Crystal record: Nb4Si4Bi3Sb (I4mm)

Nb4Si4Bi3Sb was derived from NbSiSb (P4/nmm) by replacing 75% of the Sb by Bi in an ordered pattern.

How was it computed?
Structure relaxed by r2SCAN in the program VASP. Also run on that structure: SG4 (VASP). Relaxed separately: PBEsol (VASP) and the machine-learned potential PET-OMat-S.

Computing times, on virtual CPUs of a shared Intel Xeon server
Method | k-points | One run
r2SCAN (VASP) | 6×6×6 | not given
r2SCAN (GPAW) | 6×6×6 | 6.5 min on 8 CPUs
PBEsol (VASP) | 6×6×6 | not given
SG4 (VASP) | 6×6×6 | not given
PET-OMat-S | n/a | under 1 s on 1 CPU
One run is the wall time to compute the 12-atom cell from scratch, at fixed geometry with those k-points, plus any analysis of its bands, orbitals and charges, which differs between methods.

SG4 is a GGA for solids, built on the semiclassical atom's expansion to fourth order. The density of states is a broadened average over interpolated bands, and can be 20% or more from the value at the Fermi level itself.

Where are the atoms?
The crystal is tetragonal (I4mm). Its primitive cell in extended XYZ format, in Å:
12
Lattice="-3.708 3.708 0 -3.708 -3.708 0 3.708 0 8.3962" pbc="T T T"
Si -3.708 -3.704 0.004
Si -3.708 -0.004 0.004
Si -1.858 -1.854 0.004
Si -5.558 -1.854 0.004
Nb -5.562 0 1.951
Nb -1.854 0 1.951
Nb 0 1.854 6.474
Nb 0 -1.854 6.46
Bi 1.854 0 5.217
Bi -1.854 0 5.217
Bi -3.708 -1.854 3.172
Sb -3.708 1.854 3.128

What does the calculation predict?
Method | Formation energy (eV/atom) | Volume per atom (Å³) | Bulk modulus (GPa) | Density of states within 0.4 eV of E_F (states/eV per atom)
r2SCAN | −0.271 | 19.24 | n/a | 0.26
PBEsol | −0.340 | 18.80 | n/a | 0.29
PET-OMat-S | −0.233 | 19.60 | 113 | n/a
SG4 | n/a | n/a | n/a | 0.31

It has no band gap in r2SCAN, and the states at the Fermi level are mainly Nb d.

What is known of its stability?
At 0 K, PET-OMat-S finds no imaginary vibration in a supercell of 48 atoms. Its r2SCAN energy of mixing from NbSiSb and NbSiBi in the P4/nmm structure is +7 meV/atom.